Relaxed structures: TaMo4CN4

One point defect at a time was put into TaMo4CN4: N vacancy (site 3 of 4); Ta-on-Mo antisite (site 1 of 4); Mo vacancy (site 4 of 4). The perfect cell has 40 atoms. Its lattice was held, and the atoms relaxed.

TaMo4CN4 (P3m1), relaxed in r2SCAN+D3(BJ):
{"group": "P3m1", "cell": {"a": 2.883, "c": 14.13}, "sites": [["C", "1c", "2/3", "1/3", 0.6995], ["Mo", "1a", 0, 0, 0.202], ["Mo", "1a", 0, 0, 0.4001], ["Mo", "1a", 0, 0, 0.5999], ["Mo", "1a", 0, 0, 0.7976], ["N", "1c", "2/3", "1/3", 0.101], ["N", "1c", "2/3", "1/3", 0.3004], ["N", "1c", "2/3", "1/3", 0.5007], ["N", "1c", "2/3", "1/3", 0.8988], ["Ta", "1a", 0, 0, 0.0001]]}

A neutral N vacancy (site 3 of 4) in TaMo4CN4 (P3m1), 40-atom cell, relaxed in r2SCAN:
{"group": "P3m1", "cell": {"a": 5.785, "c": 14.168}, "sites": [["C", "1a", 0, 0, 0.6951], ["C", "3d", 0.0001, 0.5, 0.6993], ["Mo", "1c", "2/3", "1/3", 0.2017], ["Mo", "1c", "2/3", "1/3", 0.4013], ["Mo", "1c", "2/3", "1/3", 0.6004], ["Mo", "1c", "2/3", "1/3", 0.7971], ["Mo", "3d", 0.166, 0.3319, 0.4009], ["Mo", "3d", 0.1663, 0.3326, 0.7967], ["Mo", "3d", 0.1677, 0.3354, 0.5991], ["Mo", "3d", 0.1683, 0.3366, 0.2031], ["N", "1a", 0, 0, 0.1032], ["N", "1a", 0, 0, 0.307], ["N", "1a", 0, 0, 0.899], ["N", "3d", 0.0005, 0.5002, 0.1009], ["N", "3d", 0.0007, 0.5003, 0.8989], ["N", "3d", 0.0018, 0.5009, 0.5002], ["N", "3d", 0.5023, 0.0046, 0.2989], ["Ta", "1c", "2/3", "1/3", 0], ["Ta", "3d", 0.1667, 0.3334, 0.0002]]}

A neutral N vacancy (site 3 of 4) in TaMo4CN4 (P3m1), 40-atom cell, relaxed in PBEsol:
{"group": "P3m1", "cell": {"a": 5.751, "c": 14.095}, "sites": [["C", "1a", 0, 0, 0.6952], ["C", "3d", 0.0004, 0.5002, 0.6991], ["Mo", "1c", "2/3", "1/3", 0.2019], ["Mo", "1c", "2/3", "1/3", 0.4009], ["Mo", "1c", "2/3", "1/3", 0.5999], ["Mo", "1c", "2/3", "1/3", 0.7973], ["Mo", "3d", 0.1663, 0.3327, 0.797], ["Mo", "3d", 0.1666, 0.3332, 0.4005], ["Mo", "3d", 0.1677, 0.3355, 0.2032], ["Mo", "3d", 0.1678, 0.3355, 0.5989], ["N", "1a", 0, 0, 0.1033], ["N", "1a", 0, 0, 0.3071], ["N", "1a", 0, 0, 0.8985], ["N", "3d", 0.0007, 0.5003, 0.8983], ["N", "3d", 0.0009, 0.5004, 0.1014], ["N", "3d", 0.0016, 0.5008, 0.5002], ["N", "3d", 0.502, 0.0039, 0.2994], ["Ta", "1c", "2/3", "1/3", 0.0001], ["Ta", "3d", 0.1667, 0.3334, 0.0002]]}

A neutral N vacancy (site 3 of 4) in TaMo4CN4 (P3m1), 40-atom cell, relaxed in r2SCAN+D3(BJ):
{"group": "P3m1", "cell": {"a": 5.765, "c": 14.13}, "sites": [["C", "1a", 0, 0, 0.6951], ["C", "3d", 0.0001, 0.5001, 0.6992], ["Mo", "1c", "2/3", "1/3", 0.2018], ["Mo", "1c", "2/3", "1/3", 0.4013], ["Mo", "1c", "2/3", "1/3", 0.6003], ["Mo", "1c", "2/3", "1/3", 0.7971], ["Mo", "3d", 0.1658, 0.3316, 0.401], ["Mo", "3d", 0.1663, 0.3326, 0.7968], ["Mo", "3d", 0.1675, 0.3351, 0.5989], ["Mo", "3d", 0.1683, 0.3366, 0.2031], ["N", "1a", 0, 0, 0.1033], ["N", "1a", 0, 0, 0.3068], ["N", "1a", 0, 0, 0.8989], ["N", "3d", 0.0005, 0.5002, 0.101], ["N", "3d", 0.0007, 0.5003, 0.8988], ["N", "3d", 0.0016, 0.5008, 0.5001], ["N", "3d", 0.5023, 0.0045, 0.2991], ["Ta", "1c", "2/3", "1/3", 0], ["Ta", "3d", 0.1667, 0.3334, 0.0002]]}

A neutral Ta-on-Mo antisite (site 1 of 4) in TaMo4CN4 (P3m1), 40-atom cell, relaxed in r2SCAN:
{"group": "P3m1", "cell": {"a": 5.785, "c": 14.168}, "sites": [["C", "1b", "1/3", "2/3", 0.6994], ["C", "3d", 0.3333, 0.1667, 0.6994], ["Mo", "1a", 0, 0, 0.4019], ["Mo", "1a", 0, 0, 0.5999], ["Mo", "1a", 0, 0, 0.7972], ["Mo", "3d", 0.0004, 0.5002, 0.6002], ["Mo", "3d", 0.0047, 0.5023, 0.4004], ["Mo", "3d", 0.5001, 0.0002, 0.7974], ["Mo", "3d", 0.5003, 0.0005, 0.2019], ["N", "1b", "1/3", "2/3", 0.1004], ["N", "1b", "1/3", "2/3", 0.3013], ["N", "1b", "1/3", "2/3", 0.501], ["N", "1b", "1/3", "2/3", 0.8989], ["N", "3d", 0.3312, 0.1656, 0.1012], ["N", "3d", 0.3326, 0.1663, 0.3003], ["N", "3d", 0.3338, 0.1669, 0.8985], ["N", "3d", 0.3342, 0.1671, 0.5006], ["Ta", "1a", 0, 0, 0.202], ["Ta", "1a", 0, 0, 0.9988], ["Ta", "3d", 0.5001, 0.0001, 0.9998]]}

A neutral Ta-on-Mo antisite (site 1 of 4) in TaMo4CN4 (P3m1), 40-atom cell, relaxed in PBEsol:
{"group": "P3m1", "cell": {"a": 5.751, "c": 14.095}, "sites": [["C", "1c", "2/3", "1/3", 0.6993], ["C", "3d", 0.1667, 0.3334, 0.6993], ["Mo", "1b", "1/3", "2/3", 0.4018], ["Mo", "1b", "1/3", "2/3", 0.5998], ["Mo", "1b", "1/3", "2/3", 0.7974], ["Mo", "3d", 0.333, 0.1665, 0.2021], ["Mo", "3d", 0.3331, 0.1666, 0.7975], ["Mo", "3d", 0.3335, 0.1668, 0.5999], ["Mo", "3d", 0.3368, 0.1684, 0.4006], ["N", "1c", "2/3", "1/3", 0.1006], ["N", "1c", "2/3", "1/3", 0.301], ["N", "1c", "2/3", "1/3", 0.5009], ["N", "1c", "2/3", "1/3", 0.8984], ["N", "3d", 0.1664, 0.3328, 0.5008], ["N", "3d", 0.1665, 0.3329, 0.898], ["N", "3d", 0.1667, 0.3334, 0.3006], ["N", "3d", 0.1674, 0.3348, 0.1013], ["Ta", "1b", "1/3", "2/3", 0.2021], ["Ta", "1b", "1/3", "2/3", 0.9989], ["Ta", "3d", 0.3332, 0.1666, 0.9998]]}

A neutral Ta-on-Mo antisite (site 1 of 4) in TaMo4CN4 (P3m1), 40-atom cell, relaxed in r2SCAN+D3(BJ):
{"group": "P3m1", "cell": {"a": 5.765, "c": 14.13}, "sites": [["C", "1b", "1/3", "2/3", 0.6994], ["C", "3d", 0.3333, 0.1667, 0.6994], ["Mo", "1a", 0, 0, 0.4019], ["Mo", "1a", 0, 0, 0.5999], ["Mo", "1a", 0, 0, 0.7973], ["Mo", "3d", 0.0004, 0.5002, 0.6002], ["Mo", "3d", 0.0046, 0.5023, 0.4004], ["Mo", "3d", 0.5001, 0.0002, 0.7974], ["Mo", "3d", 0.5003, 0.0005, 0.2019], ["N", "1b", "1/3", "2/3", 0.1005], ["N", "1b", "1/3", "2/3", 0.3013], ["N", "1b", "1/3", "2/3", 0.501], ["N", "1b", "1/3", "2/3", 0.8988], ["N", "3d", 0.3314, 0.1657, 0.1012], ["N", "3d", 0.3327, 0.1664, 0.3004], ["N", "3d", 0.3338, 0.1669, 0.8984], ["N", "3d", 0.3343, 0.1672, 0.5006], ["Ta", "1a", 0, 0, 0.2021], ["Ta", "1a", 0, 0, 0.9988], ["Ta", "3d", 0.5001, 0.0002, 0.9997]]}

A neutral Mo vacancy (site 4 of 4) in TaMo4CN4 (P3m1), 40-atom cell, relaxed in r2SCAN:
{"group": "P3m1", "cell": {"a": 5.785, "c": 14.168}, "sites": [["C", "1b", "1/3", "2/3", 0.701], ["C", "3d", 0.3349, 0.1675, 0.6967], ["Mo", "1a", 0, 0, 0.1994], ["Mo", "1a", 0, 0, 0.4006], ["Mo", "1a", 0, 0, 0.6037], ["Mo", "3d", 0.5006, 0.0012, 0.7972], ["Mo", "3d", 0.5011, 0.0021, 0.2016], ["Mo", "3d", 0.5015, 0.0029, 0.4006], ["Mo", "3d", 0.5033, 0.0066, 0.6012], ["N", "1b", "1/3", "2/3", 0.1033], ["N", "1b", "1/3", "2/3", 0.3], ["N", "1b", "1/3", "2/3", 0.4964], ["N", "1b", "1/3", "2/3", 0.8956], ["N", "3d", 0.3317, 0.1659, 0.3018], ["N", "3d", 0.3323, 0.1662, 0.1019], ["N", "3d", 0.3342, 0.1671, 0.5004], ["N", "3d", 0.3437, 0.1719, 0.9031], ["Ta", "1a", 0, 0, 0.9905], ["Ta", "3d", 0.5018, 0.0036, 0.9994]]}

A neutral Mo vacancy (site 4 of 4) in TaMo4CN4 (P3m1), 40-atom cell, relaxed in PBEsol:
{"group": "P3m1", "cell": {"a": 5.751, "c": 14.095}, "sites": [["C", "1b", "1/3", "2/3", 0.7009], ["C", "3d", 0.3345, 0.1673, 0.6972], ["Mo", "1a", 0, 0, 0.2001], ["Mo", "1a", 0, 0, 0.4008], ["Mo", "1a", 0, 0, 0.6033], ["Mo", "3d", 0.5006, 0.0012, 0.2016], ["Mo", "3d", 0.5009, 0.0018, 0.4006], ["Mo", "3d", 0.501, 0.002, 0.7975], ["Mo", "3d", 0.5028, 0.0056, 0.6008], ["N", "1b", "1/3", "2/3", 0.1033], ["N", "1b", "1/3", "2/3", 0.3004], ["N", "1b", "1/3", "2/3", 0.4974], ["N", "1b", "1/3", "2/3", 0.8952], ["N", "3d", 0.3322, 0.1661, 0.3015], ["N", "3d", 0.3323, 0.1662, 0.1016], ["N", "3d", 0.3342, 0.1671, 0.501], ["N", "3d", 0.3435, 0.1718, 0.902], ["Ta", "1a", 0, 0, 0.991], ["Ta", "3d", 0.5018, 0.0035, 0.9995]]}

A neutral Mo vacancy (site 4 of 4) in TaMo4CN4 (P3m1), 40-atom cell, relaxed in r2SCAN+D3(BJ):
{"group": "P3m1", "cell": {"a": 5.765, "c": 14.13}, "sites": [["C", "1c", "2/3", "1/3", 0.701], ["C", "3d", 0.1661, 0.3322, 0.697], ["Mo", "1b", "1/3", "2/3", 0.1995], ["Mo", "1b", "1/3", "2/3", 0.4007], ["Mo", "1b", "1/3", "2/3", 0.6039], ["Mo", "3d", 0.327, 0.1635, 0.6012], ["Mo", "3d", 0.3305, 0.1652, 0.4006], ["Mo", "3d", 0.3312, 0.1656, 0.2016], ["Mo", "3d", 0.3322, 0.1661, 0.7973], ["N", "1c", "2/3", "1/3", 0.1033], ["N", "1c", "2/3", "1/3", 0.3002], ["N", "1c", "2/3", "1/3", 0.4968], ["N", "1c", "2/3", "1/3", 0.8956], ["N", "3d", 0.1616, 0.3233, 0.9026], ["N", "3d", 0.1663, 0.3326, 0.5005], ["N", "3d", 0.1673, 0.3345, 0.1018], ["N", "3d", 0.1675, 0.3349, 0.3017], ["Ta", "1b", "1/3", "2/3", 0.9905], ["Ta", "3d", 0.3298, 0.1649, 0.9994]]}
